Relaxed structures: RuGa2

Biaxial strain was applied to RuGa2 in the (001) plane. Positive strain is tensile. The atoms and the rest of the lattice relaxed, so that the only stress is the imposed one.

RuGa2 (Fddd), relaxed in WC (SIESTA):
{"group": "Fddd", "origin": 2, "cell": {"a": 4.746, "b": 8.176, "c": 8.71}, "sites": [["Ga", "16f", 0.125, 0.2943, 0.125], ["Ru", "8b", 0.125, 0.125, 0.625]]}

RuGa2 (Fddd), +0.75% biaxial strain in the (001) plane, relaxed in r2SCAN (VASP):
{"group": "Fddd", "origin": 2, "cell": {"a": 4.763, "b": 8.251, "c": 8.644}, "sites": [["Ga", "16f", 0.125, 0.2949, 0.125], ["Ru", "8b", 0.125, 0.125, 0.625]]}

RuGa2 (Fddd), +0.75% biaxial strain in the (001) plane, relaxed in PBEsol (Quantum ESPRESSO):
{"group": "Fddd", "origin": 2, "cell": {"a": 4.751, "b": 8.196, "c": 8.622}, "sites": [["Ga", "16f", 0.125, 0.2949, 0.125], ["Ru", "8b", 0.125, 0.125, 0.625]]}

RuGa2 (Fddd), +0.75% biaxial strain in the (001) plane, relaxed in SCAN+rVV10 (VASP):
{"group": "Fddd", "origin": 2, "cell": {"a": 4.726, "b": 8.182, "c": 8.6}, "sites": [["Ga", "16f", 0.125, 0.295, 0.125], ["Ru", "8b", 0.125, 0.125, 0.625]]}

RuGa2 (Fddd), +0.75% biaxial strain in the (001) plane, relaxed in WC (SIESTA):
{"group": "Fddd", "origin": 2, "cell": {"a": 4.782, "b": 8.237, "c": 8.669}, "sites": [["Ga", "16f", 0.125, 0.2948, 0.125], ["Ru", "8b", 0.125, 0.125, 0.625]]}

RuGa2 (Fddd), +1.5% biaxial strain in the (001) plane, relaxed in r2SCAN (VASP):
{"group": "Fddd", "origin": 2, "cell": {"a": 4.799, "b": 8.312, "c": 8.604}, "sites": [["Ga", "16f", 0.125, 0.2954, 0.125], ["Ru", "8b", 0.125, 0.125, 0.625]]}

RuGa2 (Fddd), +1.5% biaxial strain in the (001) plane, relaxed in PBEsol (Quantum ESPRESSO):
{"group": "Fddd", "origin": 2, "cell": {"a": 4.786, "b": 8.258, "c": 8.582}, "sites": [["Ga", "16f", 0.125, 0.2955, 0.125], ["Ru", "8b", 0.125, 0.125, 0.625]]}

RuGa2 (Fddd), +1.5% biaxial strain in the (001) plane, relaxed in SCAN+rVV10 (VASP):
{"group": "Fddd", "origin": 2, "cell": {"a": 4.762, "b": 8.243, "c": 8.558}, "sites": [["Ga", "16f", 0.125, 0.2956, 0.125], ["Ru", "8b", 0.125, 0.125, 0.625]]}

RuGa2 (Fddd), +1.5% biaxial strain in the (001) plane, relaxed in WC (SIESTA):
{"group": "Fddd", "origin": 2, "cell": {"a": 4.817, "b": 8.299, "c": 8.629}, "sites": [["Ga", "16f", 0.125, 0.2955, 0.125], ["Ru", "8b", 0.125, 0.125, 0.625]]}

RuGa2 (Fddd), +2.25% biaxial strain in the (001) plane, relaxed in r2SCAN (VASP):
{"group": "Fddd", "origin": 2, "cell": {"a": 4.834, "b": 8.374, "c": 8.565}, "sites": [["Ga", "16f", 0.125, 0.2961, 0.125], ["Ru", "8b", 0.125, 0.125, 0.625]]}

RuGa2 (Fddd), +2.25% biaxial strain in the (001) plane, relaxed in PBEsol (Quantum ESPRESSO):
{"group": "Fddd", "origin": 2, "cell": {"a": 4.822, "b": 8.319, "c": 8.543}, "sites": [["Ga", "16f", 0.125, 0.2961, 0.125], ["Ru", "8b", 0.125, 0.125, 0.625]]}

RuGa2 (Fddd), +2.25% biaxial strain in the (001) plane, relaxed in SCAN+rVV10 (VASP):
{"group": "Fddd", "origin": 2, "cell": {"a": 4.797, "b": 8.304, "c": 8.517}, "sites": [["Ga", "16f", 0.125, 0.2958, 0.125], ["Ru", "8b", 0.125, 0.125, 0.625]]}

RuGa2 (Fddd), +2.25% biaxial strain in the (001) plane, relaxed in WC (SIESTA):
{"group": "Fddd", "origin": 2, "cell": {"a": 4.853, "b": 8.36, "c": 8.591}, "sites": [["Ga", "16f", 0.125, 0.2963, 0.125], ["Ru", "8b", 0.125, 0.125, 0.625]]}

RuGa2 (Fddd), +2.25% biaxial strain in the (001) plane, other dimensions held, relaxed in r2SCAN (VASP):
{"group": "Fddd", "origin": 2, "cell": {"a": 4.834, "b": 8.374, "c": 8.684}, "sites": [["Ga", "16f", 0.125, 0.296, 0.125], ["Ru", "8b", 0.125, 0.125, 0.625]]}

RuGa2 (Fddd), +2.25% biaxial strain in the (001) plane, other dimensions held, relaxed in PBEsol (Quantum ESPRESSO):
{"group": "Fddd", "origin": 2, "cell": {"a": 4.822, "b": 8.319, "c": 8.662}, "sites": [["Ga", "16f", 0.125, 0.2961, 0.125], ["Ru", "8b", 0.125, 0.125, 0.625]]}

RuGa2 (Fddd), +2.25% biaxial strain in the (001) plane, other dimensions held, relaxed in SCAN+rVV10 (VASP):
{"group": "Fddd", "origin": 2, "cell": {"a": 4.797, "b": 8.304, "c": 8.635}, "sites": [["Ga", "16f", 0.125, 0.2956, 0.125], ["Ru", "8b", 0.125, 0.125, 0.625]]}

RuGa2 (Fddd), +2.25% biaxial strain in the (001) plane, other dimensions held, relaxed in WC (SIESTA):
{"group": "Fddd", "origin": 2, "cell": {"a": 4.853, "b": 8.36, "c": 8.71}, "sites": [["Ga", "16f", 0.125, 0.2962, 0.125], ["Ru", "8b", 0.125, 0.125, 0.625]]}
